Tetragonal TbIrCoSi2 from first principles

The starting structure is that of LaIr2Si2 (P4/nmm), with La replaced by Tb, and the Ir on one of its sites replaced by Co.

VASP relaxed the atoms and the lattice in PBE, with PBE PAW potentials (Si, Co, Tb_3, Ir), a 520 eV cutoff, Gaussian smearing of 0.1 eV and 7×7×3 k-points along the computed cell's own vectors. The spins are collinear and spin–orbit coupling is left out, so no moment has an orbital part. An atom's moment is the part within a sphere round it, so the atoms' moments needn't add up to the cell's. In a test, a search of spin orders like the one below ended with antiparallel spins for three in four known antiferromagnets, and with parallel ones for seven in eight ferromagnets.

Computing times, on virtual CPUs of a shared server
Method | k-points | Work | Runs | Total CPU time
PBE (VASP) | 7×7×3 | 1 cell of 10 atoms, relaxed | 9 | 2.1 h
A total includes any relaxation, mostly from another method's geometry, and further runs for band edges, spin states, other properties or references, whose cells and meshes can differ.

The 4f electrons of Tb are frozen in the core, as in Tb³⁺, so no computed moment includes theirs. By Hund's rules the free ion has 9 μB, from spin and orbit together, and a crystal's field can lower that. The PBE formation energy is against the pure elements, each relaxed by the same method, and has no fitted corrections. In a test on known compounds, such values lay typically 0.05 eV per atom from measured enthalpies, and over 0.18 in one case of ten. It doesn't show whether the crystal is stable against other compounds.

The crystal is tetragonal, P4/nmm (No. 129, origin choice 1), with a = 4.090 Å, c = 9.598 Å. These and the sites are of the conventional cell, and the computed one has 10 atoms.

Element | Site | Position | Spin moment in PBE, without the 4f electrons of Tb (μB)
Si | 2c | 1/2, 0, 0.1151 | 0.00
Si | 2b | 0, 0, 1/2 | 0.00
Co | 2a | 0, 0, 0 | 0.41
Tb | 2c | 0, 1/2, 0.2407 | 0.00
Ir | 2c | 1/2, 0, 0.3664 | 0.00

Property | Method and value
Net spin moment of the 10-atom cell, without the 4f electrons of Tb | PBE gives 0.79 μB
Formation energy | PBE gives −0.872 eV/atom
Volume | PBE gives 16.06 Å³ per atom

In PBE the state given has parallel spins, and no gap or one of under 0.1 eV. Its spins started with sizes of 2.5 μB on Co. The crystal was first relaxed from a start with parallel spins, and two other patterns of signs were then tried at that geometry. The first state is the one given. The nearest other had antiparallel spins that cancel, and lay within 1 meV per atom of Co of it, above or below. So small a difference leaves the true order open. The relaxation kept the symmetry of the atoms and their starting spins. Any distortions of under 0.02 Å were then averaged out.